Relaxed structures: InGaN2

In InGaN2, every N atom was replaced by P, As or Sb. Each began in the structure of InGaN2, and the atoms and the lattice relaxed within its symmetry.

InGaAs2 (Cm), relaxed in PBEsol (VASP):
{"group": "Cm", "cell": {"a": 7.173, "b": 12.433, "c": 6.815, "beta": 90.0}, "sites": [["As", "2a", 0.0177, 0, 0.8654], ["As", "2a", 0.1843, 0.5, 0.389], ["As", "4b", 0.1587, 0.1579, 0.3639], ["As", "4b", 0.4903, 0.1756, 0.8904], ["Ga", "2a", 0.0062, 0, 0.5022], ["Ga", "4b", 0.1633, 0.164, 0.0022], ["In", "2a", 0.1714, 0.5, 0.0027], ["In", "4b", 0.4979, 0.1695, 0.504]]}

InGaSb2 (Cm), relaxed in PBEsol (VASP):
{"group": "Cm", "cell": {"a": 7.707, "b": 13.361, "c": 7.33, "beta": 90.0}, "sites": [["Ga", "2a", 0.006, 0, 0.5028], ["Ga", "4b", 0.1633, 0.1642, 0.0021], ["In", "2a", 0.1704, 0.5, 0.0027], ["In", "4b", 0.4985, 0.1692, 0.504], ["Sb", "2a", 0.0153, 0, 0.8666], ["Sb", "2a", 0.1829, 0.5, 0.3876], ["Sb", "4b", 0.1598, 0.1588, 0.3652], ["Sb", "4b", 0.4911, 0.1746, 0.8888]]}
